Relaxed structures: Bi

Shear strain was applied to pure Bi between [1-100] and [11-20]. The strain is the decrease of the right angle between them, in hundredths of a radian. Only the atoms relaxed in the strained cells.

Bi (R-3m), relaxed in r2SCAN (VASP):
{"group": "R-3m", "cell": {"a": 4.535, "c": 12.361}, "sites": [["Bi", "6c", 0, 0, 0.2317]]}

Bi (R-3m), relaxed in BEEF-vdW (VASP):
{"group": "R-3m", "cell": {"a": 4.615, "c": 12.638}, "sites": [["Bi", "6c", 0, 0, 0.2314]]}

Bi (R-3m), +0.75% shear strain between [1-100] and [11-20], relaxed in r2SCAN (VASP):
{"group": "P-1", "cell": {"a": 4.52, "b": 4.535, "c": 4.877, "alpha": 62.42, "beta": 62.45, "gamma": 60.32}, "sites": [["Bi", "2i", 0.2318, 0.2327, 0.3048]]}

Bi (R-3m), +0.75% shear strain between [1-100] and [11-20], relaxed in PBEsol (VASP):
{"group": "P-1", "cell": {"a": 4.513, "b": 4.528, "c": 4.671, "alpha": 61.15, "beta": 61.18, "gamma": 60.32}, "sites": [["Bi", "2i", 0.2367, 0.238, 0.29]]}

Bi (R-3m), +0.75% shear strain between [1-100] and [11-20], relaxed in BEEF-vdW (VASP):
{"group": "P-1", "cell": {"a": 4.6, "b": 4.615, "c": 4.98, "alpha": 62.53, "beta": 62.56, "gamma": 60.32}, "sites": [["Bi", "2i", 0.2314, 0.2323, 0.3059]]}

Bi (R-3m), +1.5% shear strain between [1-100] and [11-20], relaxed in r2SCAN (VASP):
{"group": "P-1", "cell": {"a": 4.506, "b": 4.535, "c": 4.872, "alpha": 62.52, "beta": 62.59, "gamma": 60.65}, "sites": [["Bi", "2i", 0.2318, 0.2335, 0.3049]]}

Bi (R-3m), +1.5% shear strain between [1-100] and [11-20], relaxed in PBEsol (VASP):
{"group": "P-1", "cell": {"a": 4.499, "b": 4.528, "c": 4.667, "alpha": 61.25, "beta": 61.32, "gamma": 60.65}, "sites": [["Bi", "2i", 0.2366, 0.2394, 0.29]]}

Bi (R-3m), +1.5% shear strain between [1-100] and [11-20], relaxed in BEEF-vdW (VASP):
{"group": "P-1", "cell": {"a": 4.585, "b": 4.615, "c": 4.975, "alpha": 62.63, "beta": 62.69, "gamma": 60.65}, "sites": [["Bi", "2i", 0.2314, 0.2332, 0.3059]]}

Bi (R-3m), +2.25% shear strain between [1-100] and [11-20], relaxed in r2SCAN (VASP):
{"group": "P-1", "cell": {"a": 4.491, "b": 4.535, "c": 4.868, "alpha": 62.62, "beta": 62.73, "gamma": 60.97}, "sites": [["Bi", "2i", 0.2319, 0.2343, 0.3049]]}

Bi (R-3m), +2.25% shear strain between [1-100] and [11-20], relaxed in PBEsol (VASP):
{"group": "P-1", "cell": {"a": 4.484, "b": 4.528, "c": 4.662, "alpha": 61.36, "beta": 61.46, "gamma": 60.97}, "sites": [["Bi", "2i", 0.2367, 0.2404, 0.29]]}

Bi (R-3m), +2.25% shear strain between [1-100] and [11-20], relaxed in BEEF-vdW (VASP):
{"group": "P-1", "cell": {"a": 4.57, "b": 4.615, "c": 4.971, "alpha": 62.73, "beta": 62.83, "gamma": 60.97}, "sites": [["Bi", "2i", 0.2313, 0.2341, 0.3059]]}
